Relaxed structures: MgSe

In MgSe, one Se atom in 12 (site 3 of 3) was replaced by P or I. All runs used one cell of 24 atoms, in which the atoms and the lattice relaxed.

MgSe (R3m), relaxed in HISS:
{"group": "R3m", "cell": {"a": 4.211, "c": 30.684}, "sites": [["Mg", "3a", 0, 0, 0], ["Mg", "3a", 0, 0, 0.2218], ["Mg", "3a", 0, 0, 0.4443], ["Se", "3a", 0, 0, 0.0839], ["Se", "3a", 0, 0, 0.3059], ["Se", "3a", 0, 0, 0.5282]]}

P substituting for Se (site 3 of 3) in MgSe (R3m), 1 in 12, spin-polarized, relaxed in r2SCAN:
{"group": "R3m", "cell": {"a": 8.387, "c": 31.043}, "sites": [["Mg", "3a", 0, 0, 0.0553], ["Mg", "3a", 0, 0, 0.2779], ["Mg", "3a", 0, 0, 0.499], ["Mg", "9b", 0.1667, 0.3335, 0.833], ["Mg", "9b", 0.1671, 0.3343, 0.389], ["Mg", "9b", 0.1689, 0.3377, 0.6102], ["P", "3a", 0, 0, 0.9744], ["Se", "3a", 0, 0, 0.1948], ["Se", "3a", 0, 0, 0.416], ["Se", "9b", 0.0008, 0.5004, 0.194], ["Se", "9b", 0.0008, 0.5004, 0.4169], ["Se", "9b", 0.1669, 0.3338, 0.3055]]}

P substituting for Se (site 3 of 3) in MgSe (R3m), 1 in 12, spin-polarized, relaxed in PBEsol:
{"group": "R3m", "cell": {"a": 8.379, "c": 30.911}, "sites": [["Mg", "3a", 0, 0, 0.0548], ["Mg", "3a", 0, 0, 0.2782], ["Mg", "3a", 0, 0, 0.4992], ["Mg", "9b", 0.1668, 0.3337, 0.8331], ["Mg", "9b", 0.1671, 0.3341, 0.389], ["Mg", "9b", 0.1693, 0.3387, 0.6107], ["P", "3a", 0, 0, 0.9735], ["Se", "3a", 0, 0, 0.1947], ["Se", "3a", 0, 0, 0.416], ["Se", "9b", 0.0002, 0.5001, "5/12"], ["Se", "9b", 0.0005, 0.5002, 0.194], ["Se", "9b", 0.167, 0.334, 0.3056]]}

P substituting for Se (site 3 of 3) in MgSe (R3m), 1 in 12, spin-polarized, relaxed in HISS:
{"group": "R3m", "cell": {"a": 8.376, "c": 30.987}, "sites": [["Mg", "3a", 0, 0, 0.0557], ["Mg", "3a", 0, 0, 0.2779], ["Mg", "3a", 0, 0, 0.4991], ["Mg", "9b", 0.1667, 0.3334, 0.833], ["Mg", "9b", 0.1671, 0.3342, 0.389], ["Mg", "9b", 0.168, 0.336, 0.6102], ["P", "3a", 0, 0, 0.9746], ["Se", "3a", 0, 0, 0.1946], ["Se", "3a", 0, 0, 0.4161], ["Se", "9b", 0.0006, 0.5003, 0.194], ["Se", "9b", 0.001, 0.5005, 0.4169], ["Se", "9b", 0.1668, 0.3337, 0.3055]]}

I substituting for Se (site 3 of 3) in MgSe (R3m), 1 in 12, spin-polarized, relaxed in r2SCAN:
{"group": "R3m", "cell": {"a": 8.509, "c": 31.041}, "sites": [["I", "3a", 0, 0, 0.0321], ["Mg", "3a", 0, 0, 0.4949], ["Mg", "3a", 0, 0, 0.7223], ["Mg", "3a", 0, 0, 0.94], ["Mg", "9b", 0.0017, 0.5008, 0.5007], ["Mg", "9b", 0.1696, 0.3392, 0.275], ["Mg", "9b", 0.203, 0.406, 0.0612], ["Se", "3a", 0, 0, 0.5797], ["Se", "3a", 0, 0, 0.8059], ["Se", "9b", 0.0069, 0.5035, 0.8083], ["Se", "9b", 0.1667, 0.3334, 0.9172], ["Se", "9b", 0.1727, 0.3454, 0.358]]}

I substituting for Se (site 3 of 3) in MgSe (R3m), 1 in 12, spin-polarized, relaxed in PBEsol:
{"group": "R3m", "cell": {"a": 8.498, "c": 30.96}, "sites": [["I", "3a", 0, 0, 0.4676], ["Mg", "3a", 0, 0, 0.0054], ["Mg", "3a", 0, 0, 0.5601], ["Mg", "3a", 0, 0, 0.777], ["Mg", "9b", 0.0068, 0.5034, 0.5585], ["Mg", "9b", 0.0673, 0.5336, 0.7727], ["Mg", "9b", 0.1673, 0.3346, 0.3323], ["Se", "3a", 0, 0, 0.6935], ["Se", "3a", 0, 0, 0.9209], ["Se", "9b", 0.0005, 0.5002, 0.9157], ["Se", "9b", 0.0124, 0.5062, 0.4752], ["Se", "9b", 0.1702, 0.3404, 0.0253]]}

I substituting for Se (site 3 of 3) in MgSe (R3m), 1 in 12, spin-polarized, relaxed in HISS:
{"group": "R3m", "cell": {"a": 8.496, "c": 30.984}, "sites": [["I", "3a", 0, 0, 0.032], ["Mg", "3a", 0, 0, 0.4954], ["Mg", "3a", 0, 0, 0.7223], ["Mg", "3a", 0, 0, 0.9398], ["Mg", "9b", 0.0014, 0.5007, 0.5006], ["Mg", "9b", 0.1694, 0.3388, 0.275], ["Mg", "9b", 0.2029, 0.4057, 0.0612], ["Se", "3a", 0, 0, 0.58], ["Se", "3a", 0, 0, 0.8059], ["Se", "9b", 0.0064, 0.5032, 0.8083], ["Se", "9b", 0.1667, 0.3334, 0.9171], ["Se", "9b", 0.1727, 0.3453, 0.358]]}
